Relaxed structures: MgCd2Te3

In MgCd2Te3, every Te atom was replaced by S or Se. Each began in the structure of MgCd2Te3, and the atoms and the lattice relaxed within its symmetry.

MgCd2Te3 (P63mc), relaxed in PBE (VASP):
{"group": "P6_3mc", "cell": {"a": 4.655, "c": 22.82}, "sites": [["Cd", "2b", "1/3", "2/3", 0.668], ["Cd", "2b", "1/3", "2/3", 0.9994], ["Mg", "2b", "1/3", "2/3", 0.3324], ["Te", "2b", "1/3", "2/3", 0.1251], ["Te", "2b", "1/3", "2/3", 0.4562], ["Te", "2b", "1/3", "2/3", 0.7938]]}

MgCd2Te3 (P63mc), relaxed in PBEsol (Quantum ESPRESSO):
{"group": "P6_3mc", "cell": {"a": 4.583, "c": 22.465}, "sites": [["Cd", "2b", "1/3", "2/3", 0.6676], ["Cd", "2b", "1/3", "2/3", 0.9997], ["Mg", "2b", "1/3", "2/3", 0.3325], ["Te", "2b", "1/3", "2/3", 0.1251], ["Te", "2b", "1/3", "2/3", 0.4569], ["Te", "2b", "1/3", "2/3", 0.7931]]}

MgCd2Te3 (P63mc), relaxed in r2SCAN (VASP):
{"group": "P6_3mc", "cell": {"a": 4.614, "c": 22.635}, "sites": [["Cd", "2b", "1/3", "2/3", 0.6681], ["Cd", "2b", "1/3", "2/3", 0.9995], ["Mg", "2b", "1/3", "2/3", 0.3324], ["Te", "2b", "1/3", "2/3", 0.1251], ["Te", "2b", "1/3", "2/3", 0.4562], ["Te", "2b", "1/3", "2/3", 0.7938]]}

MgCd2Te3 (P63mc), relaxed in AM05 (SIESTA):
{"group": "P6_3mc", "cell": {"a": 4.626, "c": 22.63}, "sites": [["Cd", "2b", "1/3", "2/3", 0.6674], ["Cd", "2b", "1/3", "2/3", 0.9998], ["Mg", "2b", "1/3", "2/3", 0.3323], ["Te", "2b", "1/3", "2/3", 0.1253], ["Te", "2b", "1/3", "2/3", 0.4572], ["Te", "2b", "1/3", "2/3", 0.793]]}

MgCd2S3 (P63mc), relaxed in PBE (VASP):
{"group": "P6_3mc", "cell": {"a": 4.149, "c": 20.183}, "sites": [["Cd", "2b", "1/3", "2/3", 0.6693], ["Cd", "2b", "1/3", "2/3", 0.9979], ["Mg", "2b", "1/3", "2/3", 0.3318], ["S", "2b", "1/3", "2/3", 0.1253], ["S", "2b", "1/3", "2/3", 0.454], ["S", "2b", "1/3", "2/3", 0.7967]]}

MgCd2Se3 (P63mc), relaxed in PBE (VASP):
{"group": "P6_3mc", "cell": {"a": 4.344, "c": 21.19}, "sites": [["Cd", "2b", "1/3", "2/3", 0.669], ["Cd", "2b", "1/3", "2/3", 0.9984], ["Mg", "2b", "1/3", "2/3", 0.3318], ["Se", "2b", "1/3", "2/3", 0.1253], ["Se", "2b", "1/3", "2/3", 0.4546], ["Se", "2b", "1/3", "2/3", 0.7959]]}

MgCd2Se3 (P63mc), relaxed in AM05 (SIESTA):
{"group": "P6_3mc", "cell": {"a": 4.326, "c": 21.036}, "sites": [["Cd", "2b", "1/3", "2/3", 0.6683], ["Cd", "2b", "1/3", "2/3", 0.9988], ["Mg", "2b", "1/3", "2/3", 0.3316], ["Se", "2b", "1/3", "2/3", 0.1255], ["Se", "2b", "1/3", "2/3", 0.4557], ["Se", "2b", "1/3", "2/3", 0.795]]}
